Trigonal Ga7AlN4P4 from first principles

The starting structure is that of GaN (P6_3mc), with 1/2 of the N replaced by P and 1/8 of the Ga replaced by Al in one ordered arrangement.

We optimised the atoms and lattice with plane-wave r2SCAN in our DFT code, keeping the symmetry. For comparison we relaxed it with PBEsol (our DFT code).

Computing times, on virtual CPUs of a shared AMD EPYC server
Method | k-points | One run
r2SCAN (our DFT code) | 8×8×1 | 51 s on 1 CPU
r2SCAN (VASP) | 8×8×1 | not given
PBEsol (our DFT code) | 8×8×1 | 30 s on 1 CPU
r2SCAN-L (VASP) | 8×8×1 | not given
r2SCAN+rVV10 (VASP) | 8×8×1 | not given
HSE06 (VASP) | 8×8×1 | not given
One run is the wall time to compute the 16-atom cell from scratch, at fixed geometry with those k-points, plus any analysis of its bands, orbitals and charges, which differs between methods. HSE06 (VASP) takes its exact exchange from every second k-point along each axis.

The formation energy's elemental references include orthorhombic P. The hardness isn't simulated, but is estimated as 0.151 times the shear modulus, by Teter's empirical rule. In tests on known covalent crystals, that was typically within 20% of the measured hardness, and at times 50% off. It leaves out the hardening of real samples by alloying, dopants and other defects.

data_Ga7AlN4P4
_symmetry_space_group_name_H-M 'P3m1'
_symmetry_Int_Tables_number 156
_cell_length_a 3.513
_cell_length_b 3.513
_cell_length_c 23.111
_cell_angle_alpha 90
_cell_angle_beta 90
_cell_angle_gamma 120
loop_
_atom_site_label
_atom_site_fract_x
_atom_site_fract_y
_atom_site_fract_z
N1 0.3333 0.6667 0.2185
N2 0 0 0.1113
N3 0.3333 0.6667 0.4709
N4 0 0 0.5771
Al1 0.3333 0.6667 0.5965
P1 0 0 0.3439
P2 0.3333 0.6667 0.6993
P3 0.3333 0.6667 0.9844
P4 0 0 0.842
Ga1 0.3333 0.6667 0.1345
Ga2 0 0 0.2418
Ga3 0.3333 0.6667 0.3856
Ga4 0 0 0.4929
Ga5 0 0 0.7411
Ga6 0.3333 0.6667 0.8837
Ga7 0 0 0.0265

At 0 K, PBEsol finds no imaginary vibration at the zone centre.

Property | Method and value
Formation energy (eV/atom) | r2SCAN gives −0.393, PBEsol gives −0.319
Volume per atom (Å³) | r2SCAN gives 15.43, PBEsol gives 15.36
Bulk modulus (GPa) | PBEsol gives 114
Vickers hardness estimate (GPa) | PBEsol gives 8.9

It has no band gap in r2SCAN. It has none in HSE06 either.